Computed properties of BiGe2InTe5 (P3m1)

BiGe2InTe5 was modelled from ScGe2SbTe5 (P3m1; itself made from Ge2Sb2Te5 by substitution) by replacing Sb by In, then replacing Sc by Bi.

We optimised the atoms and lattice with plane-wave rev-vdW-DF2 in VASP, keeping the symmetry. We then ran the hybrid HSEsol (VASP) and r2SCAN (GPAW) on the result. For comparison we relaxed it with LDA (GPAW).

Computing times, on virtual CPUs of a shared server
Method | k-points | One run
rev-vdW-DF2 (VASP) | 8×8×2 | not given
LDA (GPAW) | 8×8×2 | 2.1 min on 2 CPUs
r2SCAN (GPAW) | 8×8×2 | 9.2 min on 8 CPUs
HSEsol (VASP) | 5×5×1 | not given
One run is the wall time to compute the 9-atom cell from scratch, at fixed geometry with those k-points, plus any analysis of its bands, orbitals and charges, which differs between methods.

The HSEsol k-mesh misses a band edge, which was reached by a step of 0.30 eV along the rev-vdW-DF2 bands. Spin-orbit coupling is left out of the properties listed below, though the crystal holds Bi and Te.

data_BiGe2InTe5
_symmetry_space_group_name_H-M 'P3m1'
_symmetry_Int_Tables_number 156
_cell_length_a 4.297
_cell_length_b 4.297
_cell_length_c 16.983
_cell_angle_alpha 90
_cell_angle_beta 90
_cell_angle_gamma 120
loop_
_atom_site_label
_atom_site_fract_x
_atom_site_fract_y
_atom_site_fract_z
Bi1 0 0 0.6784
Ge1 0.3333 0.6667 0.9025
Ge2 0.6667 0.3333 0.1036
In1 0 0 0.3183
Te1 0 0 0.0056
Te2 0.6667 0.3333 0.8064
Te3 0.3333 0.6667 0.2033
Te4 0.3333 0.6667 0.5732
Te5 0.6667 0.3333 0.4086

In has 6 Te at 2.92 to 3.16 Å; Ge has 6 Te at 2.97 to 3.04 Å; Bi has 6 Te at 3.06 to 3.30 Å.

Method | Band gap (eV) | Formation energy (eV/atom) | Volume per atom (Å³)
rev-vdW-DF2 | 0.14 | −0.169 | 30.18
HSEsol | 0.47 | n/a | n/a
r2SCAN | 0.27 | n/a | n/a
LDA | 0.00 | −0.163 | 28.03